Relaxed structures: Zn2InN

In Zn2InN, every Zn atom was replaced by Cu or Cd. Each began in the structure of Zn2InN, and the atoms and the lattice relaxed within its symmetry.

Cd2InN (Cmcm), held on the lattice of Zn2InN, relaxed in PBE (VASP):
{"group": "Cmcm", "cell": {"a": 3.264, "b": 22.465, "c": 3.707}, "sites": [["Cd", "4c", 0, 0.2199, 0.25], ["Cd", "4c", 0, 0.3858, 0.25], ["In", "4c", 0, 0.0471, 0.25], ["N", "4c", 0, 0.1793, 0.75]]}
